Relaxed structures: Mg4PdBi

The outermost plane of Mg on both faces of a (001) film of Mg4PdBi was replaced by Zn, Cd or In. The film has 24 atoms in its cell. They relaxed, at the in-plane lattice that an earlier step gave it.

A (001) film of Mg4PdBi, about 10 Å thick (on the ordered crystal's own axes), relaxed in PBEsol:
24
Lattice="7.4857 0.001 0 -3.0521 6.8353 0 0 0 22.9493" pbc="T T F"
Mg -0.501 6.147 6.86
Mg 0.283 2.325 7.098
Pd 4.494 6.558 7.622
Bi 3.302 2.13 7.689
Mg 2.244 4.923 8.044
Mg 5.358 4.243 8.569
Mg 5.667 1 8.99
Mg 1.476 0.5 9.639
Pd 3.715 5.733 10.152
Bi -0.072 3.071 10.421
Mg 3.176 3.14 10.697
Mg 1.28 5.713 11.098
Mg -1.861 4.932 11.852
Mg 6.781 0.671 12.253
Bi 2.543 0.739 12.529
Pd 3.189 4.914 12.798
Mg 0.995 3.31 13.311
Mg 4.29 2.811 13.959
Mg 1.546 6.404 14.38
Mg 4.66 5.723 14.906
Bi 6.655 1.681 15.261
Pd 2.411 4.088 15.328
Mg 2.188 1.485 15.852
Mg -0.08 4.498 16.089

A (001) film of Mg4PdBi, about 10 Å thick (on the ordered crystal's own axes), with Zn for the outermost Mg, relaxed in PBEsol:
24
Lattice="7.4857 0.001 0 -3.0521 6.8353 0 0 0 22.2273" pbc="T T F"
Mg 0.266 2.584 6.956
Zn -0.193 5.785 7.239
Bi 3.162 1.916 7.288
Pd -2.67 6.638 7.317
Mg 2.468 4.961 7.572
Mg 5.297 4.181 8.178
Mg 5.72 0.948 8.508
Mg 1.478 0.544 9.448
Pd 3.764 5.73 9.806
Bi -0.218 3.059 10.109
Mg 3.216 3.138 10.296
Mg 1.266 5.666 10.579
Mg -1.847 4.979 11.649
Mg 6.74 0.673 11.931
Bi 2.689 0.75 12.118
Pd 3.141 4.916 12.422
Mg 0.993 3.265 12.78
Mg 4.237 2.863 13.719
Mg 1.607 6.466 14.049
Mg 4.437 5.685 14.656
Bi -0.691 1.894 14.939
Pd 2.088 4.007 14.91
Zn -0.389 4.861 14.989
Mg 2.205 1.226 15.272

A (001) film of Mg4PdBi, about 10 Å thick (on the ordered crystal's own axes), with Cd for the outermost Mg, relaxed in PBEsol:
24
Lattice="7.4857 0.001 0 -3.0521 6.8353 0 0 0 22.2273" pbc="T T F"
Mg 0.28 2.501 6.886
Cd -0.193 5.765 6.914
Bi 3.231 2.004 7.31
Pd -2.81 6.615 7.284
Mg 2.485 4.95 7.569
Mg 5.311 4.19 8.23
Mg 5.705 0.967 8.556
Mg 1.49 0.519 9.364
Pd 3.752 5.735 9.807
Bi -0.144 3.065 10.094
Mg 3.178 3.138 10.308
Mg 1.273 5.692 10.636
Mg -1.855 4.954 11.592
Mg 6.778 0.673 11.919
Bi 2.615 0.745 12.133
Pd 3.152 4.912 12.42
Mg 0.981 3.29 12.863
Mg 4.252 2.844 13.671
Mg 1.593 6.456 13.997
Mg 4.42 5.696 14.658
Bi -0.76 1.806 14.917
Pd 2.228 4.03 14.943
Mg 2.19 1.309 15.341
Cd -0.388 4.881 15.313

A (001) film of Mg4PdBi, about 10 Å thick (on the ordered crystal's own axes), with In for the outermost Mg, relaxed in PBEsol:
24
Lattice="7.4857 0.001 0 -3.0521 6.8353 0 0 0 22.2273" pbc="T T F"
In -0.343 5.887 6.619
Mg 0.376 2.239 6.692
Pd -2.855 6.484 7.267
Bi 3.335 2.04 7.383
Mg 2.345 4.942 7.595
Mg 5.316 4.155 8.279
Mg 5.782 0.985 8.591
Mg 1.505 0.454 9.326
Pd 3.733 5.71 9.805
Bi 0.007 3.109 10.009
Mg 3.177 3.113 10.369
Mg 1.276 5.778 10.686
Mg -1.857 4.867 11.541
Mg 6.78 0.698 11.858
Bi 2.464 0.701 12.219
Pd 3.172 4.936 12.422
Mg 0.966 3.356 12.901
Mg 4.175 2.825 13.637
Mg 1.589 6.491 13.948
Mg 4.56 5.704 14.632
Bi 6.621 1.77 14.844
Pd 2.274 4.162 14.96
Mg 2.095 1.571 15.536
In -0.239 4.758 15.609
